Hexagonal W2Ru3Ir3 from first principles

The starting structure is a calculated one from the Open Quantum Materials Database.

How was it computed?
r2SCAN: meta-GGA DFT (our DFT code), gave the structure
HSE06: hybrid DFT (our DFT code), relaxed for itself

Computing times, on virtual CPUs of a shared AMD EPYC server
Method | k-points | One run
r2SCAN (our DFT code) | 8×8×9 | 58 s on 1 CPU
MS2 (VASP) | 8×8×9 | not given
HSE06 (our DFT code) | 7×7×7 | 69 s on 6 CPUs
PBEsol+DMFT (w2dynamics) | 12×10×10 | not given
One run is the wall time to compute the 8-atom cell from scratch, at fixed geometry with those k-points, plus any analysis of its bands, orbitals and charges, which differs between methods. DMFT's k-points and times are for primitive cells, which can have fewer atoms, and one run covers its bands and all the iterations of its loop.

The resistivity is only the part that phonons cause in a perfect, ordered crystal, by the Boltzmann equation with harmonic phonons and no thermal expansion. In tests, half of 74 compounds measured 1.1 to 2 times r2SCAN's value, or 1.2 to 2.1 times PBEsol's, in part from their defects. A quarter measured more, carbides often several times as much, and a few about a third less than was computed. Spin-orbit coupling is left out, and can matter with Ir or W: in tests with Ta, W, Re, Ir and Pt, leaving it out put the resistivity 4 to 36% low. The mean over directions is the inverse of the mean conductivity, and is near a polycrystal's value. HSE06 tends to make a metal's bands too wide and its moments too large, so a GGA is often nearer to measurement.

Where are the atoms?
The crystal is hexagonal (P-6m2). Its primitive cell in extended XYZ format, in Å:
8
Lattice="5.479 0 0 -2.7395 4.7449 0 0 0 4.3729" pbc="T T T"
Ru 1.378 2.368 0
Ru 4.101 2.368 0
Ru 2.739 0.009 0
W 0 0 0
W 0 3.163 2.186
Ir 4.104 0.794 2.186
Ir 1.375 0.794 2.186
Ir 2.739 3.157 2.186

What is known of its stability?
At 0 K, r2SCAN finds no imaginary vibration in a supercell of 96 atoms.

What does the calculation predict?
Property | Method and value
Formation energy (eV/atom) | r2SCAN gives −0.287, HSE06 gives −0.358
Volume per atom (Å³) | r2SCAN gives 14.21, HSE06 gives 14.00
Resistivity from phonons at 300 K (mean over directions), in μΩ cm | r2SCAN gives 10.8

It has no band gap in r2SCAN, and the states at the Fermi level are mainly Ru d and Ir d. It has none in HSE06 either. Dynamical mean-field theory (PBEsol+DMFT in w2dynamics; U = 4.7 eV and J = 0.62 eV on Ru d) describes the paramagnet at 600 K. Such results depend on U and J. The paramagnet is a Fermi liquid. It has a mass enhancement of 1.1 and no large unscreened d moment.